Crystal record: SrAgSi (P63/mmc)

The starting structure is a calculated one from the Alexandria database (agm002242559).

r2SCAN: meta-GGA DFT (our DFT code), gave the structure
HSE06: hybrid DFT (our DFT code), relaxed for itself

Computing times, on virtual CPUs of a shared AMD EPYC server
Method | k-points | One run
r2SCAN (our DFT code) | 10×10×4 | 38 s on 1 CPU
SCAN (GPAW) | 10×10×4 | not given
HSE06 (our DFT code) | 8×8×3 | 37 s on 4 CPUs
One run is the wall time to compute the 6-atom cell from scratch, at fixed geometry with those k-points, plus any analysis of its bands, orbitals and charges, which differs between methods.

The plasma energy is the unscreened one, from the bands' slopes on the Fermi surface, which was sampled on a fine grid of its own, and not on the k-mesh. It is not the plasmon's energy, which is shifted by transitions between bands. Among metals that have been measured, Drude fits to optical data mostly come within 10% of such values for simple and noble metals. They are up to about 40% lower for transition metals and their compounds, and lower still for strongly correlated ones. The mean over directions is a root mean square, and can be far from the value in any one direction: here the values in the basal plane and along c differ by a factor of up to 4.6. The resistivity is only the part that phonons cause in a perfect, ordered crystal, by the Boltzmann equation with harmonic phonons and no thermal expansion. In tests, half of 74 compounds measured 1.1 to 2 times r2SCAN's value, or 1.2 to 2.1 times PBEsol's, in part from their defects. A quarter measured more, carbides often several times as much, and a few about a third less than was computed. The mean over directions is the inverse of the mean conductivity, and is near a polycrystal's value. HSE06 tends to make a metal's bands too wide and its moments too large, so a GGA is often nearer to measurement.

The crystal is hexagonal (P63/mmc). Its primitive cell in fractional coordinates:
a, b, c = 4.334, 4.334, 9.317 Å; α, β, γ = 90°, 90°, 120°
Si 0.3333 0.6667 0.75
Si 0.6667 0.3333 0.25
Sr 0 0 0
Sr 0 0 0.5
Ag 0.3333 0.6667 0.25
Ag 0.6667 0.3333 0.75

At 0 K, r2SCAN finds no imaginary vibration in a supercell of 192 atoms.

Formation energy (eV/atom): r2SCAN gives −0.359, HSE06 gives −0.284
Volume per atom (Å³): r2SCAN gives 25.26, HSE06 gives 25.49
Resistivity from phonons at 300 K (mean over directions), in μΩ cm: r2SCAN gives 30.2
Drude plasma energy (mean over directions), in eV: r2SCAN gives 4.69

It has no band gap in r2SCAN. It has none in HSE06 either.